Trigonal YTiZr from first principles

YTiZr was modelled from YScZr (P3m1) by replacing Sc by Ti.

The geometry is from PBEsol (our DFT code, 420 eV cutoff) under symmetry constraints. Values from the hybrid HSE06 (our DFT code) follow a separate relaxation.

Computing times, on virtual CPUs of a shared Intel Xeon server
Method | k-points | One run
PBEsol (our DFT code) | 14×14×5 | 53 s on 1 CPU
r2SCAN (our DFT code) | 14×14×5 | 80 s on 1 CPU
HSE06 (our DFT code) | 11×11×4 | 90 s on 2 CPUs
RPA@r2SCAN (VASP) | n/a | not given
PBEsol+DMFT (w2dynamics) | 18×18×6 | not given
One run is the wall time to compute the 3-atom cell from scratch, at fixed geometry with those k-points, plus any analysis of its bands, orbitals and charges, which differs between methods. The RPA's time for a cell covers about twenty starts of its program, on the primitive cell and several k-meshes, which count as one run. DMFT's k-points and times are for primitive cells, which can have fewer atoms, and one run covers its bands and all the iterations of its loop.

A machine-learned potential finds that this structure, once disturbed, distorts and gains at least 6 meV per atom. The plasma energy is the unscreened one, from the bands' slopes on the Fermi surface, which was sampled on a fine grid of its own, and not on the k-mesh. It is not the plasmon's energy, which is shifted by transitions between bands. Among metals that have been measured, Drude fits to optical data mostly come within 10% of such values for simple and noble metals. They are up to about 40% lower for transition metals and their compounds, and lower still for strongly correlated ones. The mean over directions is a root mean square. The product ρλ of resistivity and mean free path follows from the Fermi surface alone, which was sampled on a fine grid of its own, and not on the k-mesh. It assumes one mean free path λ for all electrons, and gives neither ρ nor λ by itself. The smaller it is, the less resistivity a thin film's or wire's surfaces add. As a guide to real films it is rough: among metals that have been measured, fits to resistivity against thickness match it for some, and are larger for most, at times tenfold. The mean over directions is a harmonic one. HSE06 tends to make a metal's bands too wide and its moments too large, so a GGA is often nearer to measurement.

The crystal is trigonal, P3m1 (No. 156), with a = 3.179 Å, c = 7.762 Å. Its sites are Ti 1b (1/3, 2/3, 0.356); Y 1a (0, 0, 0.020); Zr 1c (2/3, 1/3, 0.652).

Property | Method and value
Formation energy (eV/atom) | PBEsol gives 0.224, HSE06 gives 0.314
Volume per atom (Å³) | PBEsol gives 22.64, HSE06 gives 23.95
Drude plasma energy (mean over directions), in eV | PBEsol gives 3.93
Resistivity times mean free path, ρλ (mean over directions), in 10⁻¹⁶ Ω m² | PBEsol gives 9.7

It has no band gap in PBEsol, and the states at the Fermi level are mainly Ti d, Zr d and Y d. It has none in HSE06 either. Dynamical mean-field theory (PBEsol+DMFT in w2dynamics; U = 3.7 eV and J = 0.57 eV on Ti d) describes the paramagnet at 600 K. Such results depend on U and J. The paramagnet is a Fermi liquid. It has a mass enhancement of 1.2 and no large unscreened d moment.

At 0 K, PBEsol finds no imaginary vibration at the zone centre, though the machine-learned potential SevenNet-l3i5 finds it unstable, with imaginary vibration in a supercell of 48 atoms (down to 73i cm⁻¹). In PBEsol it is unstable against its elements. The RPA's numerical error is about 5 meV per atom in a crystal with a clear gap and 15 in one without, or at times three times that, so it doesn't resolve smaller differences. In RPA@r2SCAN (VASP), at the PBEsol geometry and so with some strain energy, this crystal's formation energy from the elements is 0.246 eV/atom.